Relaxed structures: InGaPAs

In InGaPAs, one In atom in 6 (site 1 of 2) was replaced by Cd or Pb. All runs used one cell of 24 atoms, in which the atoms and the lattice relaxed.

InGaPAs (P2), relaxed in r2SCAN:
{"group": "P2", "cell": {"a": 5.768, "b": 5.824, "c": 9.093, "beta": 108.38}, "sites": [["As", "1a", 0, 0.7703, 0], ["As", "2e", 0.1654, 0.2294, 0.3355], ["Ga", "1d", 0.5, 0.9884, 0.5], ["Ga", "2e", 0.1777, 0.002, 0.8332], ["In", "1b", 0, 0.5155, 0.5], ["In", "2e", 0.3404, 0.4966, 0.1667], ["P", "1c", 0.5, 0.2287, 0], ["P", "2e", 0.3366, 0.7705, 0.6686]]}

InGaPAs (P2), relaxed in PBEsol:
{"group": "P2", "cell": {"a": 5.753, "b": 5.802, "c": 9.061, "beta": 108.4}, "sites": [["As", "1a", 0, 0.7703, 0], ["As", "2e", 0.1653, 0.2295, 0.3358], ["Ga", "1d", 0.5, 0.9876, 0.5], ["Ga", "2e", 0.1782, 0.0022, 0.8332], ["In", "1b", 0, 0.5164, 0.5], ["In", "2e", 0.3405, 0.4963, 0.1667], ["P", "1c", 0.5, 0.2291, 0], ["P", "2e", 0.337, 0.7702, 0.6689]]}

Cd substituting for In (site 1 of 2) in InGaPAs (P2), 1 in 6, relaxed in r2SCAN:
24
Lattice="-5.7285 5.8422 0.0099 -5.7267 -5.8404 0 2.8565 0.0068 8.6368" pbc="T T T"
As -5.744 -4.494 0.001
P -8.61 -1.317 0.014
In -7.223 -2.881 1.436
Ga -4.251 -0.011 1.439
In -7.18 2.927 1.419
Ga -9.95 0.007 1.451
As -5.724 -1.343 2.918
P -2.858 1.338 2.867
P -8.58 1.366 2.873
As -5.715 4.495 2.891
In -4.317 -3.02 4.342
Ga -7.181 0.078 4.332
Ga -1.429 0.06 4.319
In -4.278 2.852 4.341
As -2.896 -1.336 5.747
P -0.036 1.32 5.771
P -5.742 1.351 5.782
As -2.857 4.503 5.768
In -1.4 -2.895 7.199
Ga -4.373 -0.001 7.226
Ga 1.36 -0.011 7.172
Cd -1.348 2.944 7.201
P -0.005 -1.33 8.636
As -2.849 1.345 8.62

Cd substituting for In (site 1 of 2) in InGaPAs (P2), 1 in 6, relaxed in PBEsol:
24
Lattice="-5.7171 5.8143 0.0114 -5.7164 -5.8136 0.0002 2.8498 0.0081 8.598" pbc="T T T"
As -5.735 -4.475 0.001
P -8.598 -1.321 0.007
In -7.209 -2.865 1.431
Ga -9.928 0.002 1.445
Ga -4.242 -0.009 1.43
In -7.167 2.912 1.413
As -5.711 -1.337 2.908
P -2.852 1.335 2.852
P -8.562 1.358 2.86
As -5.705 4.474 2.882
In -4.308 -3.013 4.322
Ga -7.168 0.079 4.317
Ga -1.427 0.067 4.302
In -4.272 2.835 4.324
As -2.894 -1.328 5.72
As -2.849 4.472 5.75
P -5.734 1.346 5.761
P -0.041 1.325 5.754
Ga 1.354 -0.012 7.136
In -1.399 -2.878 7.167
Ga -4.368 -0.002 7.198
Cd -1.343 2.93 7.17
P -0.007 -1.324 8.597
As -2.841 1.349 8.573

Pb substituting for In (site 1 of 2) in InGaPAs (P2), 1 in 6, relaxed in r2SCAN:
24
Lattice="-5.7809 5.8735 0.0144 -5.8075 -5.8998 -0.0089 2.893 0.0238 8.6718" pbc="T T T"
P -8.597 -1.245 0.069
As -5.894 1.228 0.071
In -7.266 -2.931 1.452
Ga -4.284 -0.053 1.47
Ga -10.062 0.023 1.468
In -7.292 2.955 1.455
As -5.781 -1.374 2.94
P -2.884 1.349 2.856
P -8.683 1.378 2.904
As -5.756 4.52 2.881
Ga -1.45 0.044 4.293
Ga -7.243 0.081 4.322
In -4.339 2.848 4.324
In -4.355 -3.034 4.371
P 0.007 1.281 5.747
As -2.94 4.579 5.724
As -2.907 -1.346 5.755
P -5.815 1.363 5.785
In -1.416 -2.91 7.222
Ga -4.417 -0.002 7.177
Ga 1.375 -0.007 7.224
Pb -1.401 2.964 7.315
As -2.918 -4.519 8.65
P -0.015 -1.334 8.664

Pb substituting for In (site 1 of 2) in InGaPAs (P2), 1 in 6, relaxed in PBEsol:
24
Lattice="-5.787 5.8534 0.0038 -5.7874 -5.8537 -0.0022 2.8924 0.0045 8.6462" pbc="T T T"
As -5.78 -4.507 0
P -8.622 -1.279 0.053
As -5.854 1.261 0.063
In -7.259 -2.913 1.449
In -7.281 2.967 1.441
Ga -10.052 0.021 1.463
Ga -4.261 -0.038 1.469
As -5.778 -1.35 2.919
P -2.873 1.345 2.863
P -8.666 1.384 2.869
As -5.759 4.505 2.888
In -4.334 -3.007 4.333
Ga -1.445 0.05 4.3
Ga -7.23 0.104 4.3
In -4.352 2.817 4.308
As -2.899 -1.343 5.744
P 0.038 1.276 5.737
As -2.975 4.575 5.684
P -5.811 1.354 5.78
In -1.408 -2.902 7.203
Ga -4.414 -0.014 7.169
Ga 1.375 -0.012 7.236
Pb -1.425 2.948 7.213
P -0.012 -1.344 8.645
